Ta5Mo3 (P4/mmm)

The starting structure is a calculated one from the Open Quantum Materials Database.

How was it computed?
We optimised the atoms and lattice with plane-wave r2SCAN, keeping the symmetry. For comparison we relaxed it with the hybrid HSE06.

Computing times, on virtual CPUs of a shared AMD EPYC server
Method | k-points | One run
r2SCAN | 11×11×3 | 38 s on 1 CPU
r2SCAN+SOC | 11×11×3 | 60 s on 2 CPUs
HSE06 | 9×9×3 | 28 s on 6 CPUs
HSEsol+SOC | 9×9×3 | 2.3 min on 16 CPUs
One run is the wall time to compute the 8-atom cell from scratch, at fixed geometry with those k-points, plus any analysis of its bands, orbitals and charges, which differs between methods.

The resistivity is only the part that phonons cause in a perfect, ordered crystal, by the Boltzmann equation with harmonic phonons and no thermal expansion. In tests, half of 74 compounds measured 1.1 to 2 times r2SCAN's value, or 1.2 to 2.1 times PBEsol's, in part from their defects. A quarter measured more, carbides often several times as much, and a few about a third less than was computed. Spin-orbit coupling is left out, and can matter with Ta: in tests with Ta, W, Re, Ir and Pt, leaving it out put the resistivity 4 to 36% low. The mean over directions is the inverse of the mean conductivity, and is near a polycrystal's value. HSE06 tends to make a metal's bands too wide and its moments too large, so a GGA is often nearer to measurement.

Where are the atoms?
The crystal is tetragonal (P4/mmm). Its primitive cell in fractional coordinates:
a, b, c = 3.228, 3.228, 13.027 Å; α, β, γ = 90°, 90°, 90°
Mo 0 0 0.5
Mo 0.5 0.5 0.1245
Mo 0.5 0.5 0.8755
Ta 0 0 0
Ta 0 0 0.2432
Ta 0 0 0.7568
Ta 0.5 0.5 0.3796
Ta 0.5 0.5 0.6204

What is known of its stability?
At 0 K, r2SCAN finds no imaginary vibration in a supercell of 256 atoms, though HSE06 finds it unstable, with imaginary vibration at the zone centre (down to 27i cm⁻¹).

What does the calculation predict?
Formation energy (eV/atom): r2SCAN gives −0.167, HSE06 gives −0.182
Volume per atom (Å³): r2SCAN gives 16.96, HSE06 gives 16.95
Resistivity from phonons at 300 K (mean over directions), in μΩ cm: r2SCAN gives 11.69

It has no band gap in r2SCAN, and the states at the Fermi level are mainly Ta d and Mo d. It has none in HSE06 or HSEsol+SOC either.